Relaxed structures: MgTiF6

In MgTiF6, one Ti atom in 6 was replaced by In or Bi. All runs used one cell of 48 atoms, in which the atoms and the lattice relaxed.

In substituting for Ti in MgTiF6 (P-31c), 1 in 6, spin-polarized, relaxed in r2SCAN (VASP):
{"group": "R-3", "cell": {"a": 8.576, "c": 27.668}, "sites": [["F", "18f", 0.0793, 0.2025, 0.7946], ["F", "18f", 0.08, 0.8761, 0.6268], ["F", "18f", 0.0817, 0.2056, 0.1265], ["F", "18f", 0.0859, 0.8819, 0.2935], ["F", "18f", 0.0867, 0.2044, 0.4603], ["F", "18f", 0.1033, 0.878, 0.956], ["In", "3a", 0, 0, 0], ["Mg", "18f", 0.0011, 0.6625, 0.9159], ["Ti", "3b", 0, 0, 0.5], ["Ti", "6c", 0, 0, 0.1655], ["Ti", "6c", 0, 0, 0.3335]]}

In substituting for Ti in MgTiF6 (P-31c), 1 in 6, spin-polarized, relaxed in PBEsol (VASP):
{"group": "R-3", "cell": {"a": 8.696, "c": 27.713}, "sites": [["F", "18f", 0.0726, 0.8734, 0.7949], ["F", "18f", 0.0747, 0.2006, 0.6271], ["F", "18f", 0.0754, 0.8735, 0.1267], ["F", "18f", 0.0796, 0.8787, 0.4606], ["F", "18f", 0.0808, 0.2008, 0.2938], ["F", "18f", 0.0986, 0.2228, 0.9561], ["In", "3a", 0, 0, 0], ["Mg", "18f", 0.001, 0.3386, 0.9162], ["Ti", "3b", 0, 0, 0.5], ["Ti", "6c", 0, 0, 0.1656], ["Ti", "6c", 0, 0, 0.3335]]}

Bi substituting for Ti in MgTiF6 (P-31c), 1 in 6, spin-polarized, relaxed in r2SCAN (VASP):
{"group": "R-3", "cell": {"a": 8.606, "c": 27.681}, "sites": [["Bi", "3a", 0, 0, 0], ["F", "18f", 0.0771, 0.8759, 0.795], ["F", "18f", 0.0778, 0.2035, 0.6267], ["F", "18f", 0.0797, 0.8743, 0.1262], ["F", "18f", 0.0871, 0.2033, 0.2936], ["F", "18f", 0.0881, 0.8842, 0.4604], ["F", "18f", 0.1006, 0.5443, 0.6219], ["Mg", "18f", 0.0019, 0.3426, 0.9155], ["Ti", "3b", 0, 0, 0.5], ["Ti", "6c", 0, 0, 0.1648], ["Ti", "6c", 0, 0, 0.3332]]}

Bi substituting for Ti in MgTiF6 (P-31c), 1 in 6, spin-polarized, relaxed in PBEsol (VASP):
{"group": "R-3", "cell": {"a": 8.71, "c": 27.745}, "sites": [["Bi", "3a", 0, 0, 0], ["F", "18f", 0.0714, 0.1981, 0.7953], ["F", "18f", 0.0727, 0.8723, 0.6269], ["F", "18f", 0.0742, 0.2021, 0.1264], ["F", "18f", 0.0822, 0.8818, 0.2939], ["F", "18f", 0.0822, 0.201, 0.4607], ["F", "18f", 0.1023, 0.5592, 0.6223], ["Mg", "18f", 0.002, 0.6595, 0.9156], ["Ti", "3b", 0, 0, 0.5], ["Ti", "6c", 0, 0, 0.1648], ["Ti", "6c", 0, 0, 0.3333]]}
